Relaxed structures: BaZrO3

Biaxial strain was applied to BaZrO3 in the (001) plane. Positive strain is tensile. The atoms and the rest of the lattice relaxed, so that the only stress is the imposed one.

BaZrO3 (Pm-3m), -3% biaxial strain in the (001) plane, relaxed in PBE (VASP):
{"group": "P4/mmm", "cell": {"a": 4.109, "c": 4.313}, "sites": [["Ba", "1a", 0, 0, 0], ["O", "1c", 0.5, 0.5, 0], ["O", "2e", 0, 0.5, 0.5], ["Zr", "1d", 0.5, 0.5, 0.5]]}

BaZrO3 (Pm-3m), +3% biaxial strain in the (001) plane, other dimensions held, relaxed in PBE (VASP):
{"group": "P4/mmm", "cell": {"a": 4.363, "c": 4.236}, "sites": [["Ba", "1a", 0, 0, 0], ["O", "1c", 0.5, 0.5, 0], ["O", "2e", 0, 0.5, 0.5], ["Zr", "1d", 0.5, 0.5, 0.5]]}
